AlZnSbO (P4/nmm)

This crystal was built from YZnSbO (P4/nmm) by replacing Y by Al.

How was it computed?
VASP relaxed the cell in r2SCAN, with PBE PAW potentials (O, Al, Zn, Sb), a 520 eV cutoff, Gaussian smearing of 0.1 eV. A copy was also relaxed with the machine-learned potential MACE-MPA-0.

Computing times, on virtual CPUs of a shared Intel Xeon server
Method | k-points | One run
r2SCAN (VASP) | 9×9×4 | 4.1 min on 2 CPUs
mBEEF (VASP) | 9×9×4 | 9 min on 1 CPU
HSE06 (VASP) | 5×5×2 | 7.7 min on 12 CPUs
MACE-MPA-0 | n/a | under 1 s on 1 CPU
One run is the wall time to compute the 8-atom cell from scratch, at fixed geometry with those k-points, plus any analysis of its bands, orbitals and charges, which differs between methods.

The cell's proportions changed by 25% as it relaxed. A machine-learned potential finds that this structure, once disturbed, distorts and gains at least 207 meV per atom. The density of states is a broadened average over interpolated bands, and can be 20% or more from the value at the Fermi level itself.

Where are the atoms?
The crystal is tetragonal (P4/nmm). Its primitive cell in extended XYZ format, in Å:
8
Lattice="3.572 0 0 0 3.572 0 0 0 10.289" pbc="T T T"
O 0 0 5.145
O 1.786 1.786 5.145
Zn 0 0 0
Zn 1.786 1.786 0
Al 1.786 0 4.362
Al 0 1.786 5.927
Sb 1.786 0 8.177
Sb 0 1.786 2.112

What does the calculation predict?
Method | Formation energy (eV/atom) | Volume per atom (Å³) | Density of states at E_F (states/eV per atom)
r2SCAN | −0.992 | 16.41 | 0.34
MACE-MPA-0 | −1.045 | 17.32 | n/a

It has no band gap in r2SCAN.

What is known of its stability?
At 0 K, MACE-MPA-0 finds it unstable, with imaginary vibration at the zone centre (down to 51i cm⁻¹).